Relaxed structures: Nb5C4N

In Nb5C4N, one N atom in 4 was replaced by O, S or Se. All runs used one cell of 40 atoms, in which the atoms and the lattice relaxed.

O substituting for N in Nb5C4N (R-3m), 1 in 4, relaxed in r2SCAN:
{"group": "R-3m", "cell": {"a": 6.323, "c": 38.87}, "sites": [["C", "6c", 0, 0, 0.2003], ["C", "6c", 0, 0, 0.4019], ["C", "18h", 0.0015, 0.5008, 0.8001], ["C", "18h", 0.0021, 0.501, 0.601], ["N", "9e", 0, 0.5, 0], ["Nb", "3b", 0, 0, 0.5], ["Nb", "6c", 0, 0, 0.0987], ["Nb", "6c", 0, 0, 0.2981], ["Nb", "9d", 0, 0.5, 0.5], ["Nb", "18h", 0.0033, 0.5016, 0.0998], ["Nb", "18h", 0.0246, 0.5123, 0.2981], ["O", "3a", 0, 0, 0]]}

O substituting for N in Nb5C4N (R-3m), 1 in 4, relaxed in PBEsol:
{"group": "R-3m", "cell": {"a": 6.281, "c": 38.536}, "sites": [["C", "6c", 0, 0, 0.2003], ["C", "6c", 0, 0, 0.4014], ["C", "18h", 0.0012, 0.5006, 0.8], ["C", "18h", 0.0019, 0.5009, 0.601], ["N", "9e", 0, 0.5, 0], ["Nb", "3b", 0, 0, 0.5], ["Nb", "6c", 0, 0, 0.099], ["Nb", "6c", 0, 0, 0.2989], ["Nb", "9d", 0, 0.5, 0.5], ["Nb", "18h", 0.0021, 0.5011, 0.0998], ["Nb", "18h", 0.0217, 0.5108, 0.2984], ["O", "3a", 0, 0, 0]]}

O substituting for N in Nb5C4N (R-3m), 1 in 4, relaxed in HSE06:
{"group": "R-3m", "cell": {"a": 6.283, "c": 38.629}, "sites": [["C", "6c", 0, 0, 0.2004], ["C", "6c", 0, 0, 0.402], ["C", "18h", 0.0017, 0.5008, 0.8001], ["C", "18h", 0.0021, 0.501, 0.601], ["N", "9e", 0, 0.5, 0], ["Nb", "3b", 0, 0, 0.5], ["Nb", "6c", 0, 0, 0.0987], ["Nb", "6c", 0, 0, 0.2982], ["Nb", "9d", 0, 0.5, 0.5], ["Nb", "18h", 0.0038, 0.5019, 0.0997], ["Nb", "18h", 0.0257, 0.5128, 0.2981], ["O", "3a", 0, 0, 0]]}

S substituting for N in Nb5C4N (R-3m), 1 in 4, relaxed in r2SCAN:
{"group": "R-3m", "cell": {"a": 6.353, "c": 39.328}, "sites": [["C", "6c", 0, 0, 0.1998], ["C", "6c", 0, 0, 0.4054], ["C", "18h", 0.0001, 0.5001, 0.3998], ["C", "18h", 0.0026, 0.5013, 0.8004], ["N", "9e", 0, 0.5, 0], ["Nb", "3b", 0, 0, 0.5], ["Nb", "6c", 0, 0, 0.0993], ["Nb", "6c", 0, 0, 0.2974], ["Nb", "9d", 0, 0.5, 0.5], ["Nb", "18h", 0.0021, 0.5011, 0.1008], ["Nb", "18h", 0.0381, 0.5191, 0.2963], ["S", "3a", 0, 0, 0]]}

S substituting for N in Nb5C4N (R-3m), 1 in 4, relaxed in PBEsol:
{"group": "R-3m", "cell": {"a": 6.311, "c": 38.976}, "sites": [["C", "6c", 0, 0, 0.1998], ["C", "6c", 0, 0, 0.4049], ["C", "18h", 0, 0.5, 0.3998], ["C", "18h", 0.0022, 0.5011, 0.8004], ["N", "9e", 0, 0.5, 0], ["Nb", "3b", 0, 0, 0.5], ["Nb", "6c", 0, 0, 0.0996], ["Nb", "6c", 0, 0, 0.2984], ["Nb", "9d", 0, 0.5, 0.5], ["Nb", "18h", 0.0015, 0.5007, 0.1007], ["Nb", "18h", 0.0347, 0.5174, 0.2964], ["S", "3a", 0, 0, 0]]}

S substituting for N in Nb5C4N (R-3m), 1 in 4, relaxed in HSE06:
{"group": "R-3m", "cell": {"a": 6.314, "c": 39.068}, "sites": [["C", "6c", 0, 0, 0.1999], ["C", "6c", 0, 0, 0.4054], ["C", "18h", 0.0001, 0.5, 0.3998], ["C", "18h", 0.0028, 0.5014, 0.8004], ["N", "9e", 0, 0.5, 0], ["Nb", "3b", 0, 0, 0.5], ["Nb", "6c", 0, 0, 0.0993], ["Nb", "6c", 0, 0, 0.2975], ["Nb", "9d", 0, 0.5, 0.5], ["Nb", "18h", 0.0024, 0.5012, 0.1008], ["Nb", "18h", 0.039, 0.5195, 0.2964], ["S", "3a", 0, 0, 0]]}

Se substituting for N in Nb5C4N (R-3m), 1 in 4, relaxed in r2SCAN:
{"group": "R-3m", "cell": {"a": 6.367, "c": 39.475}, "sites": [["C", "6c", 0, 0, 0.1996], ["C", "6c", 0, 0, 0.4065], ["C", "18h", 0.0007, 0.5004, 0.4001], ["C", "18h", 0.0029, 0.5015, 0.8006], ["N", "9e", 0, 0.5, 0], ["Nb", "3b", 0, 0, 0.5], ["Nb", "6c", 0, 0, 0.0995], ["Nb", "6c", 0, 0, 0.2972], ["Nb", "9d", 0, 0.5, 0.5], ["Nb", "18h", 0.0014, 0.5007, 0.1012], ["Nb", "18h", 0.0429, 0.5214, 0.2956], ["Se", "3a", 0, 0, 0]]}

Se substituting for N in Nb5C4N (R-3m), 1 in 4, relaxed in PBEsol:
{"group": "R-3m", "cell": {"a": 6.324, "c": 39.139}, "sites": [["C", "6c", 0, 0, 0.1996], ["C", "6c", 0, 0, 0.4062], ["C", "18h", 0.0004, 0.5002, 0.4], ["C", "18h", 0.0025, 0.5013, 0.8005], ["N", "9e", 0, 0.5, 0], ["Nb", "3b", 0, 0, 0.5], ["Nb", "6c", 0, 0, 0.0998], ["Nb", "6c", 0, 0, 0.2983], ["Nb", "9d", 0, 0.5, 0.5], ["Nb", "18h", 0.0005, 0.5002, 0.1011], ["Nb", "18h", 0.0398, 0.5199, 0.2955], ["Se", "3a", 0, 0, 0]]}

Se substituting for N in Nb5C4N (R-3m), 1 in 4, relaxed in HSE06:
{"group": "R-3m", "cell": {"a": 6.329, "c": 39.206}, "sites": [["C", "6c", 0, 0, 0.1997], ["C", "6c", 0, 0, 0.4065], ["C", "18h", 0.0007, 0.5004, 0.4001], ["C", "18h", 0.0031, 0.5015, 0.8005], ["N", "9e", 0, 0.5, 0], ["Nb", "3b", 0, 0, 0.5], ["Nb", "6c", 0, 0, 0.0995], ["Nb", "6c", 0, 0, 0.2972], ["Nb", "9d", 0, 0.5, 0.5], ["Nb", "18h", 0.0017, 0.5008, 0.1012], ["Nb", "18h", 0.0436, 0.5218, 0.2958], ["Se", "3a", 0, 0, 0]]}
